Tetragonal Sr2Au3AlGa4 from first principles

This crystal was modelled from Sr2Au3AlGe4 (P-4m2) by replacing Ge by Ga.

The geometry is from r2SCAN (VASP, 500 eV cutoff) under symmetry constraints. Values from PBEsol (VASP) and the machine-learned potential SevenNet-l3i5 follow a separate relaxation.

Computing times, on virtual CPUs of a shared Intel Xeon server
Method | k-points | One run
r2SCAN (VASP) | 7×7×3 | 5.1 min on 1 CPU
PBEsol (VASP) | 7×7×3 | 2.7 min on 1 CPU
rSCAN (VASP) | 7×7×3 | 9.2 min on 1 CPU
SevenNet-l3i5 | n/a | under 1 s on 1 CPU
One run is the wall time to compute the 10-atom cell from scratch, at fixed geometry with those k-points, plus any analysis of its bands, orbitals and charges, which differs between methods.

The density of states is a broadened average over interpolated bands, and can be 20% or more from the value at the Fermi level itself.

{"space_group": "P-4m2 (No. 115)", "abc_angstrom": [4.403, 4.403, 10.908], "angles": [90, 90, 90], "sites": [["Al", "1b", 0.5, 0.5, 0], ["Ga", "1c", 0.5, 0.5, 0.5], ["Ga", "1d", 0, 0, 0.5], ["Ga", "2g", 0.5, 0, 0.1341], ["Sr", "2g", 0, 0.5, 0.2511], ["Au", "1a", 0, 0, 0], ["Au", "2g", 0.5, 0, 0.3701]]}

Property | r2SCAN | PBEsol | SevenNet-l3i5
Formation energy (eV/atom) | −0.610 | −0.575 | −0.579
Volume per atom (Å³) | 21.15 | 20.72 | 21.84
Density of states at E_F (states/eV per atom) | 0.40 | 0.43 | n/a

It has no band gap in r2SCAN.

At 0 K, SevenNet-l3i5 finds a vibration that is very soft or unstable.